Relaxed structures: In2SeS

Sheets with different numbers of (0001) layers were taken from layered In2SeS, stacked as in the bulk. Each sheet stands free in vacuum, and its atoms and in-plane lattice relaxed.

A sheet of In2SeS (P-3m1), 2 layers, relaxed in PBE+D3(BJ):
8
Lattice="3.9563 0 0 -1.9782 3.4263 0 0 0 26.4179" pbc="T T F"
Se 0 2.284 6.491
In 1.978 1.142 7.824
In 1.978 1.142 10.62
S 0 2.284 11.756
S 1.978 1.142 14.662
In 0 2.284 15.798
In 0 2.284 18.594
Se 1.978 1.142 19.927

A sheet of In2SeS (P-3m1), 3 layers, relaxed in PBE+D3(BJ):
12
Lattice="3.9556 0 0 -1.9778 3.4256 0 0 0 34.7052" pbc="T T F"
Se 0 2.284 6.496
In 1.978 1.142 7.83
In 1.978 1.142 10.625
S 0 2.284 11.761
S 1.978 1.142 14.659
In 0 2.284 15.794
In 0 2.284 18.588
Se 1.978 1.142 19.918
Se 0 2.284 22.942
In 1.978 1.142 24.273
In 1.978 1.142 27.07
S 0 2.284 28.215

A sheet of In2SeS (P-3m1), 4 layers, relaxed in PBE+D3(BJ):
16
Lattice="3.9578 0 0 -1.9789 3.4276 0 0 0 42.8651" pbc="T T F"
Se 0 2.285 6.508
In 1.979 1.143 7.84
In 1.979 1.143 10.636
S 0 2.285 11.771
S 1.979 1.143 14.667
In 0 2.285 15.801
In 0 2.285 18.596
Se 1.979 1.143 19.924
Se 0 2.285 22.941
In 1.979 1.143 24.27
In 1.979 1.143 27.064
S 0 2.285 28.198
S 1.979 1.143 31.094
In 0 2.285 32.229
In 0 2.285 35.025
Se 1.979 1.143 36.357
